SrCa3SiGe (Cm)

SrCa3SiGe was modelled from SrCa3Ge2 (Pmc21) by replacing 50% of the Ge by Si in an ordered pattern, then rearranging the Si and Ge atoms into a pattern of space group Cm.

Method
Structure relaxed by r2SCAN in the program VASP. Also run on that structure: the hybrid HSE06 (VASP). Relaxed separately: PBEsol (VASP).

Computing times, on virtual CPUs of a shared AMD EPYC server
Method | k-points | One run
r2SCAN (VASP) | 3×3×3 | not given
r2SCAN (GPAW) | 3×3×3 | 65 min on 8 CPUs
PBEsol (VASP) | 3×3×3 | not given
HSE06 (VASP) | 2×2×2 | not given
One run is the wall time to compute the 24-atom cell from scratch, at fixed geometry with those k-points, plus any analysis of its bands, orbitals and charges, which differs between methods.

Structure
The crystal is monoclinic, Cm (No. 8), with a = 15.801 Å, b = 9.777 Å, c = 12.018 Å, β = 131.1°. Its sites are Ca 2a (0.1514, 0, 0.6713), 2a (0.6502, 0, 0.6702), 2a (0.7300, 0, 0.3297), 2a (0.2308, 0, 0.3303), 4b (0.0759, 0.250, 0.8203), 4b (0.0058, 0.250, 0.1802), 4b (0.2659, 0.250, 0.5742), 4b (0.4422, 0.252, 0.4267); Si 2a (0.9438, 0, 0.6431), 2a (0.0505, 0, 0.3571), 4b (0.2860, 0.250, 0.8517); Ge 2a (0.4436, 0, 0.6442), 2a (0.5502, 0, 0.3568), 4b (0.1848, 0.250, 0.1487); Sr 2a (0.9642, 0, 0.9287), 2a (0.4646, 0, 0.9298), 2a (0.7854, 0, 0.0700), 2a (0.2857, 0, 0.0708).

Properties
Property | Method and value
Band gap (eV) | r2SCAN gives 0.66, HSE06 gives 0.82, PBEsol gives 0.32
Formation energy (eV/atom) | r2SCAN gives −0.626, PBEsol gives −0.556
Volume per atom (Å³) | r2SCAN gives 29.16, PBEsol gives 28.23
Harmonic-mean electron mass (m_e) | r2SCAN gives 0.254, PBEsol gives 0.187

In r2SCAN the gap is direct in this ordered cell; the valence edge is mainly Ge p, Ca d and Si p; the conduction edge is mainly Ca d and Sr d.

Stability
At 0 K, the machine-learned potential MACE-MPA-0+D3(BJ) finds no imaginary vibration at the zone centre.